Sn4C3Ge (P63mc)

Sn4C3Ge was derived from Si4C3Ge (P63mc; itself made from SiC by substitution) by replacing Si by Sn.

Quantum ESPRESSO relaxed the cell in rev-vdW-DF2, with GBRV 1.5 ultrasoft PBE pseudopotentials, cutoffs of 60 Ry for the orbitals and 480 Ry for the density, and Gaussian smearing of 0.1 eV. That geometry also served for LAK (VASP).

Computing times, on virtual CPUs of a shared server
Method | k-points | One run
rev-vdW-DF2 (Quantum ESPRESSO) | 11×11×1 | 5.8 min on 8 CPUs
LAK (VASP) | 11×11×1 | not given
One run is the wall time to compute the 16-atom cell from scratch, at fixed geometry with those k-points, plus any analysis of its bands, orbitals and charges, which differs between methods.

The cell's proportions changed by 25% as it relaxed. The density of states is a broadened average over interpolated bands, and can be 20% or more from the value at the Fermi level itself. The formation energy's elemental references include diamond-cubic C.

Property | rev-vdW-DF2 | LAK
Formation energy (eV/atom) | 0.754 | n/a
Volume per atom (Å³) | 19.03 | n/a
Density of states within 0.4 eV of E_F (states/eV per atom) | 0.19 | 0.15

It has no band gap in rev-vdW-DF2, and the states at the Fermi level are mainly Sn p and Ge p.

In rev-vdW-DF2 it is unstable against its elements.

The crystal is hexagonal (P63mc). Its primitive cell in POSCAR format:
Sn4C3Ge
1.0
3.7272 0 0
-1.8636 3.2278 0
0 0 25.302
C Sn Ge
6 8 2
Direct
0.3333 0.6667 0.3334
0.6667 0.3333 0.2187
0.6667 0.3333 0.8334
0 0 0.6045
0 0 0.1045
0.3333 0.6667 0.7187
0.3333 0.6667 0.86
0.3333 0.6667 0.6314
0 0 0.0175
0.6667 0.3333 0.7454
0.6667 0.3333 0.36
0.3333 0.6667 0.2454
0 0 0.5175
0.6667 0.3333 0.1314
0.3333 0.6667 0.965
0.6667 0.3333 0.465